Crystal record: HfTaSi (P-62m)

This crystal was derived from HfMoSi (P-62m) by replacing Mo by Ta.

We optimised the atoms and lattice with plane-wave r2SCAN in VASP, keeping the symmetry. For comparison we relaxed it with the machine-learned potential PET-OMat-S and optPBE-vdW (VASP).

Computing times, on virtual CPUs of a shared Intel Xeon server
Method | k-points | One run
r2SCAN (VASP) | 6×6×10 | not given
r2SCAN (GPAW) | 6×6×10 | 2.3 min on 8 CPUs
optPBE-vdW (VASP) | 6×6×10 | not given
r2SCAN+rVV10 (VASP) | 6×6×10 | not given
PET-OMat-S | n/a | under 1 s on 1 CPU
One run is the wall time to compute the 9-atom cell from scratch, at fixed geometry with those k-points, plus any analysis of its bands, orbitals and charges, which differs between methods.

optPBE-vdW is a nonlocal van der Waals functional whose exchange was fitted to molecular dimers. The density of states is a broadened average over interpolated bands, and can be 20% or more from the value at the Fermi level itself.

data_HfTaSi
_symmetry_space_group_name_H-M 'P-62m'
_symmetry_Int_Tables_number 189
_cell_length_a 7.011
_cell_length_b 7.011
_cell_length_c 3.695
_cell_angle_alpha 90
_cell_angle_beta 90
_cell_angle_gamma 120
loop_
_atom_site_label
_atom_site_fract_x
_atom_site_fract_y
_atom_site_fract_z
Si1 0 0 0
Si2 0.3333 0.6667 0.5
Ta1 0 0.253 0.5
Hf1 0 0.5964 0

Property | Method and value
Formation energy (eV/atom) | r2SCAN gives −0.642, PET-OMat-S gives −0.618, optPBE-vdW gives −0.545
Volume per atom (Å³) | r2SCAN gives 17.48, PET-OMat-S gives 17.68, optPBE-vdW gives 17.83
Bulk modulus (GPa) | PET-OMat-S gives 170
Density of states at E_F (states/eV per atom) | r2SCAN gives 0.85, optPBE-vdW gives 0.92

It has no band gap in r2SCAN, and the states at the Fermi level are mainly Ta d and Hf d.

At 0 K, PET-OMat-S finds no imaginary vibration in a supercell of 18 atoms.